Relaxed structures: PtCu5

In PtCu5, every Pt atom was replaced by Ru or Ir. Each began in the structure of PtCu5, and the atoms and the lattice relaxed within its symmetry.

PtCu5 (P4/mmm), relaxed in r2SCAN (our DFT code):
{"group": "P4/mmm", "cell": {"a": 2.71, "c": 9.943}, "sites": [["Cu", "1a", 0, 0, 0], ["Cu", "2g", 0, 0, 0.319], ["Cu", "2h", 0.5, 0.5, 0.1593], ["Pt", "1d", 0.5, 0.5, 0.5]]}

PtCu5 (P4/mmm), relaxed in BEEF-vdW (VASP):
{"group": "P4/mmm", "cell": {"a": 2.754, "c": 10.271}, "sites": [["Cu", "1a", 0, 0, 0], ["Cu", "2g", 0, 0, 0.3214], ["Cu", "2h", 0.5, 0.5, 0.1607], ["Pt", "1d", 0.5, 0.5, 0.5]]}

PtCu5 (P4/mmm), relaxed in r2SCAN+SOC (our DFT code):
{"group": "P4/mmm", "cell": {"a": 2.701, "c": 10.002}, "sites": [["Cu", "1a", 0, 0, 0], ["Cu", "2g", 0, 0, 0.3193], ["Cu", "2h", 0.5, 0.5, 0.1593], ["Pt", "1d", 0.5, 0.5, 0.5]]}

PtCu5 (P4/mmm), relaxed in HSE06 (our DFT code):
{"group": "P4/mmm", "cell": {"a": 2.741, "c": 10.024}, "sites": [["Cu", "1a", 0, 0, 0], ["Cu", "2g", 0, 0, 0.3224], ["Cu", "2h", 0.5, 0.5, 0.1613], ["Pt", "1d", 0.5, 0.5, 0.5]]}

PtCu5 (P4/mmm), relaxed in LDA (SIESTA):
{"group": "P4/mmm", "cell": {"a": 2.676, "c": 9.703}, "sites": [["Cu", "1a", 0, 0, 0], ["Cu", "2g", 0, 0, 0.3174], ["Cu", "2h", 0.5, 0.5, 0.1585], ["Pt", "1d", 0.5, 0.5, 0.5]]}

RuCu5 (P4/mmm), relaxed in PBEsol (our DFT code):
{"group": "P4/mmm", "cell": {"a": 2.534, "c": 10.964}, "sites": [["Cu", "1a", 0, 0, 0], ["Cu", "2g", 0, 0, 0.3233], ["Cu", "2h", 0.5, 0.5, 0.1606], ["Ru", "1d", 0.5, 0.5, 0.5]]}

RuCu5 (P4/mmm), relaxed in BEEF-vdW (VASP):
{"group": "P4/mmm", "cell": {"a": 2.586, "c": 11.319}, "sites": [["Cu", "1a", 0, 0, 0], ["Cu", "2g", 0, 0, 0.3246], ["Cu", "2h", 0.5, 0.5, 0.1615], ["Ru", "1d", 0.5, 0.5, 0.5]]}

RuCu5 (P4/mmm), relaxed in r2SCAN+SOC (our DFT code):
{"group": "P4/mmm", "cell": {"a": 2.539, "c": 11.046}, "sites": [["Cu", "1a", 0, 0, 0], ["Cu", "2g", 0, 0, 0.3226], ["Cu", "2h", 0.5, 0.5, 0.1603], ["Ru", "1d", 0.5, 0.5, 0.5]]}

RuCu5 (P4/mmm), relaxed in HSE06 (our DFT code):
{"group": "P4/mmm", "cell": {"a": 2.532, "c": 11.416}, "sites": [["Cu", "1a", 0, 0, 0], ["Cu", "2g", 0, 0, 0.325], ["Cu", "2h", 0.5, 0.5, 0.1618], ["Ru", "1d", 0.5, 0.5, 0.5]]}

RuCu5 (P4/mmm), relaxed in LDA (SIESTA):
{"group": "P4/mmm", "cell": {"a": 2.506, "c": 10.816}, "sites": [["Cu", "1a", 0, 0, 0], ["Cu", "2g", 0, 0, 0.3211], ["Cu", "2h", 0.5, 0.5, 0.1595], ["Ru", "1d", 0.5, 0.5, 0.5]]}

IrCu5 (P4/mmm), relaxed in BEEF-vdW (VASP):
{"group": "P4/mmm", "cell": {"a": 2.658, "c": 10.864}, "sites": [["Cu", "1a", 0, 0, 0], ["Cu", "2g", 0, 0, 0.3242], ["Cu", "2h", 0.5, 0.5, 0.1613], ["Ir", "1d", 0.5, 0.5, 0.5]]}

IrCu5 (P4/mmm), relaxed in r2SCAN+SOC (our DFT code):
{"group": "P4/mmm", "cell": {"a": 2.616, "c": 10.56}, "sites": [["Cu", "1a", 0, 0, 0], ["Cu", "2g", 0, 0, 0.322], ["Cu", "2h", 0.5, 0.5, 0.1599], ["Ir", "1d", 0.5, 0.5, 0.5]]}

IrCu5 (P4/mmm), relaxed in HSE06 (our DFT code):
{"group": "P4/mmm", "cell": {"a": 2.598, "c": 11.028}, "sites": [["Cu", "1a", 0, 0, 0], ["Cu", "2g", 0, 0, 0.3258], ["Cu", "2h", 0.5, 0.5, 0.1623], ["Ir", "1d", 0.5, 0.5, 0.5]]}

IrCu5 (P4/mmm), relaxed in LDA (SIESTA):
{"group": "P4/mmm", "cell": {"a": 2.581, "c": 10.334}, "sites": [["Cu", "1a", 0, 0, 0], ["Cu", "2g", 0, 0, 0.3199], ["Cu", "2h", 0.5, 0.5, 0.159], ["Ir", "1d", 0.5, 0.5, 0.5]]}
